Relaxed structures: Ti6WAl5

Films of Ti6WAl5 with (010) faces were cut to different thicknesses. Each has the bulk's composition, and bare surfaces. Indices refer to the conventional cell of the ordered crystal (Cmmm). On the tetragonal axes of the simpler crystal in which Al and W aren't told apart, (010) is of the type {110}. The in-plane lattice was held at the bulk's, and all atoms relaxed.

Ti6WAl5 (Cmmm), relaxed in PBEsol (GPAW):
{"group": "Cmmm", "cell": {"a": 4.015, "b": 12.349, "c": 7.646}, "sites": [["Al", "2c", 0, 0.5, 0.5], ["Al", "4i", 0, 0.1655, 0], ["Al", "4j", 0, 0.1667, 0.5], ["Ti", "4k", 0, 0, 0.2372], ["Ti", "8n", 0, 0.3338, 0.2452], ["W", "2b", 0, 0.5, 0]]}

The (010) surface of Ti6WAl5 (Cmmm), 6.2 Å film, relaxed in r2SCAN (VASP):
12
Lattice="7.517 0 0 0 4.1043 0 0 0 17.116" pbc="T T F"
Ti 1.821 0 6.547
Ti 5.696 0 6.547
Al 0 2.052 6.533
Al 3.758 2.052 6.468
W 0 0 8.558
Al 3.758 0 8.558
Ti 1.863 2.052 8.558
Ti 5.654 2.052 8.558
Ti 1.821 0 10.569
Ti 5.696 0 10.569
Al 0 2.052 10.583
Al 3.758 2.052 10.648

The (010) surface of Ti6WAl5 (Cmmm), 6.2 Å film, relaxed in PBEsol (GPAW):
12
Lattice="7.6471 0 0 0 4.0144 0 0 0 17.116" pbc="T T F"
Al 0 2.007 6.531
Al 3.824 2.007 6.504
Ti 1.858 0 6.617
Ti 5.789 0 6.617
W 0 0 8.558
Al 3.824 0 8.558
Ti 1.887 2.007 8.558
Ti 5.761 2.007 8.558
Ti 1.858 0 10.499
Ti 5.789 0 10.499
Al 0 2.007 10.585
Al 3.824 2.007 10.612

The (010) surface of Ti6WAl5 (Cmmm), 12.3 Å film, relaxed in r2SCAN (VASP):
24
Lattice="7.517 0 0 0 4.1043 0 0 0 23.29" pbc="T T F"
Ti 1.814 0 6.496
Ti 5.703 0 6.496
Al 0 2.052 6.477
Al 3.758 2.052 6.466
W 0 0 8.474
Al 3.758 0 8.5
Ti 1.836 2.052 8.54
Ti 5.681 2.052 8.54
Ti 1.844 0 10.608
Ti 5.673 0 10.608
Al 0 2.052 10.562
Al 3.758 2.052 10.614
Al 0 0 12.728
Al 3.758 0 12.676
Ti 1.844 2.052 12.682
Ti 5.673 2.052 12.682
Ti 1.836 0 14.75
Ti 5.681 0 14.75
W 0 2.052 14.816
Al 3.758 2.052 14.79
Al 0 0 16.813
Al 3.758 0 16.824
Ti 1.814 2.052 16.794
Ti 5.703 2.052 16.794

The (010) surface of Ti6WAl5 (Cmmm), 12.3 Å film, relaxed in PBEsol (GPAW):
24
Lattice="7.6471 0 0 0 4.0144 0 0 0 23.29" pbc="T T F"
Al 0 2.007 6.504
Al 3.824 2.007 6.537
Ti 1.847 0 6.591
Ti 5.8 0 6.591
W 0 0 8.503
Al 3.824 0 8.549
Ti 1.854 2.007 8.567
Ti 5.793 2.007 8.567
Ti 1.876 0 10.617
Ti 5.771 0 10.617
Al 0 2.007 10.588
Al 3.824 2.007 10.618
Al 0 0 12.702
Al 3.824 0 12.672
Ti 1.876 2.007 12.673
Ti 5.771 2.007 12.673
Ti 1.854 0 14.723
Ti 5.793 0 14.723
Al 3.824 2.007 14.741
W 0 2.007 14.787
Ti 1.847 2.007 16.699
Ti 5.8 2.007 16.699
Al 0 0 16.786
Al 3.824 0 16.753

The (010) surface of Ti6WAl5 (Cmmm), 18.5 Å film, relaxed in r2SCAN (VASP):
36
Lattice="7.517 0 0 0 4.1043 0 0 0 29.464" pbc="T T F"
Al 0 2.052 6.435
Al 3.758 2.052 6.426
Ti 1.813 0 6.453
Ti 5.704 0 6.453
W 0 0 8.436
Al 3.758 0 8.454
Ti 1.836 2.052 8.497
Ti 5.681 2.052 8.497
Al 0 2.052 10.519
Ti 1.843 0 10.561
Ti 5.674 0 10.561
Al 3.758 2.052 10.579
Ti 1.844 2.052 12.64
Ti 5.673 2.052 12.64
Al 0 0 12.677
Al 3.758 0 12.651
Ti 1.797 0 14.732
Ti 5.72 0 14.732
W 0 2.052 14.732
Al 3.758 2.052 14.732
Al 0 0 16.787
Al 3.758 0 16.813
Ti 1.844 2.052 16.824
Ti 5.673 2.052 16.824
Ti 1.843 0 18.903
Ti 5.674 0 18.903
Al 0 2.052 18.945
Al 3.758 2.052 18.885
W 0 0 21.028
Al 3.758 0 21.01
Ti 1.836 2.052 20.967
Ti 5.681 2.052 20.967
Ti 1.813 0 23.011
Ti 5.704 0 23.011
Al 0 2.052 23.029
Al 3.758 2.052 23.038

The (010) surface of Ti6WAl5 (Cmmm), 18.5 Å film, relaxed in PBEsol (GPAW):
36
Lattice="7.6471 0 0 0 4.0144 0 0 0 29.464" pbc="T T F"
Al 0 2.007 6.49
Al 3.824 2.007 6.53
Ti 1.846 0 6.581
Ti 5.801 0 6.581
W 0 0 8.499
Al 3.824 0 8.538
Ti 1.851 2.007 8.556
Ti 5.796 2.007 8.556
Ti 1.877 0 10.602
Ti 5.77 0 10.602
Al 0 2.007 10.579
Al 3.824 2.007 10.621
Al 0 0 12.68
Al 3.824 0 12.682
Ti 1.874 2.007 12.669
Ti 5.773 2.007 12.669
Ti 1.808 0 14.732
Ti 5.839 0 14.732
W 0 2.007 14.732
Al 3.824 2.007 14.732
Al 0 0 16.784
Al 3.824 0 16.782
Ti 1.874 2.007 16.795
Ti 5.773 2.007 16.795
Al 3.824 2.007 18.843
Ti 1.877 0 18.862
Ti 5.77 0 18.862
Al 0 2.007 18.885
Al 3.824 0 20.926
Ti 1.851 2.007 20.908
Ti 5.796 2.007 20.908
W 0 0 20.965
Ti 1.846 0 22.883
Ti 5.801 0 22.883
Al 3.824 2.007 22.934
Al 0 2.007 22.974
